Hg2Cd2O3Te (P4/mmm)

Hg2Cd2O3Te was derived from Mg2Cd2O3S (P4/mmm; itself made from MgO by substitution) by replacing Mg by Ca, then replacing Ca by Hg, then replacing S by Te.

The geometry is from PBEsol (VASP, 520 eV cutoff) under symmetry constraints. Values from the machine-learned potential MACE-MPA-0 follow a separate relaxation.

Computing times, on virtual CPUs of a shared server
Method | k-points | One run
PBEsol (VASP) | 10×10×4 | 3.3 min on 2 CPUs
MACE-MPA-0 | n/a | under 1 s on 1 CPU
One run is the wall time to compute the 8-atom cell from scratch, at fixed geometry with those k-points, plus any analysis of its bands, orbitals and charges, which differs between methods.

A machine-learned potential finds that this structure, once disturbed, distorts and gains at least 162 meV per atom. The density of states is a broadened average over interpolated bands, and can be 20% or more from the value at the Fermi level itself. The orbitals' densities at the program's own Fermi level add up to more than the PBEsol density of states. Two such values in three are over 10% too low, and some by half.

Property | PBEsol | MACE-MPA-0
Formation energy (eV/atom) | −0.321 | −0.405
Volume per atom (Å³) | 18.06 | 19.39
Density of states at E_F (states/eV per atom) | 0.22 | n/a

It has no band gap in PBEsol.

At 0 K, MACE-MPA-0 finds it unstable, with imaginary vibration at the zone centre (down to 157i cm⁻¹).

data_Hg2Cd2O3Te
_symmetry_space_group_name_H-M 'P4/mmm'
_symmetry_Int_Tables_number 123
_cell_length_a 3.833
_cell_length_b 3.833
_cell_length_c 9.836
_cell_angle_alpha 90
_cell_angle_beta 90
_cell_angle_gamma 90
loop_
_atom_site_label
_atom_site_fract_x
_atom_site_fract_y
_atom_site_fract_z
O1 0 0 0
O2 0.5 0.5 0.2174
Hg1 0.5 0.5 0
Hg2 0.5 0.5 0.5
Te1 0 0 0.5
Cd1 0 0 0.2118